Relaxed structures: CdHg2SeTe2

Films of CdHg2SeTe2 with (11-20) faces were cut to different thicknesses. Each has the bulk's composition, and bare surfaces. Indices refer to the conventional cell of the ordered crystal (P3m1). The in-plane lattice was held at the bulk's, and all atoms relaxed.

The (11-20) surface of CdHg2SeTe2 (P3m1), 4.6 Å film, relaxed in r2SCAN:
12
Lattice="11.1318 0 0 0 7.8827 0 0 0 15.3012" pbc="T T F"
Te 10.051 1.467 6.202
Te 2.69 4.171 6.162
Se 6.354 6.763 6.482
Hg 0.136 3.776 7.242
Cd 7.504 1.077 7.304
Hg 3.878 6.394 7.345
Hg 3.878 2.453 7.956
Cd 7.504 5.019 7.997
Hg 0.136 7.717 8.059
Se 6.354 2.821 8.819
Te 2.69 0.229 9.139
Te 10.051 5.409 9.099

The (11-20) surface of CdHg2SeTe2 (P3m1), 4.6 Å film, relaxed in PBE:
12
Lattice="11.2599 0 0 0 7.9716 0 0 0 15.3012" pbc="T T F"
Te 10.163 1.477 6.195
Te 2.721 4.214 6.16
Se 6.436 6.838 6.467
Hg 0.13 3.816 7.225
Cd 7.584 1.097 7.291
Hg 3.93 6.473 7.327
Hg 3.93 2.487 7.974
Cd 7.584 5.083 8.01
Hg 0.13 7.802 8.077
Se 6.436 2.852 8.834
Te 2.721 0.228 9.141
Te 10.163 5.462 9.106

The (11-20) surface of CdHg2SeTe2 (P3m1), 6.9 Å film, relaxed in r2SCAN:
18
Lattice="11.1318 0 0 0 7.8827 0 0 0 17.6024" pbc="T T F"
Te 10.103 1.294 6.26
Te 2.893 3.927 6.257
Se 6.509 6.636 6.541
Hg 0.214 3.686 6.953
Hg 3.959 6.364 7.04
Cd 7.446 1.119 7.101
Te 2.629 0.187 8.801
Hg 10.823 0.313 8.801
Se 6.372 2.81 8.801
Hg 3.564 2.912 8.801
Cd 7.233 5.402 8.801
Te 10.099 5.384 8.801
Cd 7.446 1.119 10.501
Hg 0.214 3.686 10.649
Hg 3.959 6.364 10.563
Se 6.509 6.636 11.061
Te 10.103 1.294 11.343
Te 2.893 3.927 11.345

The (11-20) surface of CdHg2SeTe2 (P3m1), 6.9 Å film, relaxed in PBE:
18
Lattice="11.2599 0 0 0 7.9716 0 0 0 17.6024" pbc="T T F"
Te 10.215 1.304 6.246
Te 2.914 3.976 6.242
Se 6.586 6.72 6.512
Hg 0.2 3.732 6.912
Hg 4.007 6.441 6.996
Cd 7.531 1.139 7.079
Te 2.671 0.18 8.801
Hg 10.975 0.279 8.801
Se 6.453 2.849 8.801
Hg 3.624 2.921 8.801
Te 10.207 5.436 8.801
Cd 7.318 5.486 8.801
Cd 7.531 1.139 10.523
Hg 4.007 6.441 10.606
Hg 0.2 3.732 10.69
Se 6.586 6.72 11.09
Te 10.215 1.304 11.356
Te 2.914 3.976 11.361

The (11-20) surface of CdHg2SeTe2 (P3m1), 9.2 Å film, relaxed in r2SCAN:
24
Lattice="11.1318 0 0 0 7.8827 0 0 0 19.9036" pbc="T T F"
Te 10.07 1.405 6.167
Te 2.774 4.054 6.158
Se 6.49 6.652 6.581
Hg 0.162 3.727 7.141
Hg 3.97 6.328 7.232
Cd 7.534 1.058 7.3
Hg 11.118 0.038 8.338
Hg 3.751 2.599 8.293
Cd 7.261 5.323 8.709
Se 6.398 2.753 8.938
Te 2.729 0.111 9.046
Te 10.099 5.364 9.027
Te 10.099 1.423 10.877
Te 2.729 4.053 10.858
Se 6.398 6.694 10.965
Cd 7.261 1.381 11.195
Hg 11.118 3.98 11.566
Hg 3.751 6.541 11.611
Cd 7.534 4.999 12.604
Hg 3.97 2.386 12.672
Hg 0.162 7.668 12.763
Se 6.49 2.711 13.323
Te 2.774 0.113 13.746
Te 10.07 5.347 13.736

The (11-20) surface of CdHg2SeTe2 (P3m1), 9.2 Å film, relaxed in PBE:
24
Lattice="11.2599 0 0 0 7.9716 0 0 0 19.9036" pbc="T T F"
Te 2.836 4.063 6.135
Te 10.18 1.385 6.152
Se 6.577 6.733 6.535
Hg 0.174 3.751 7.039
Hg 4.018 6.406 7.135
Cd 7.596 1.091 7.253
Hg 11.207 0.049 8.4
Hg 3.779 2.691 8.398
Cd 7.354 5.398 8.691
Se 6.486 2.794 8.931
Te 2.761 0.106 8.981
Te 10.221 5.392 8.967
Te 10.221 1.406 10.937
Te 2.761 4.092 10.923
Se 6.486 6.779 10.973
Cd 7.354 1.413 11.213
Hg 11.207 4.035 11.504
Hg 3.779 6.677 11.506
Cd 7.596 5.076 12.651
Hg 4.018 2.42 12.769
Hg 0.174 7.737 12.864
Se 6.577 2.747 13.368
Te 2.836 0.077 13.769
Te 10.18 5.37 13.752
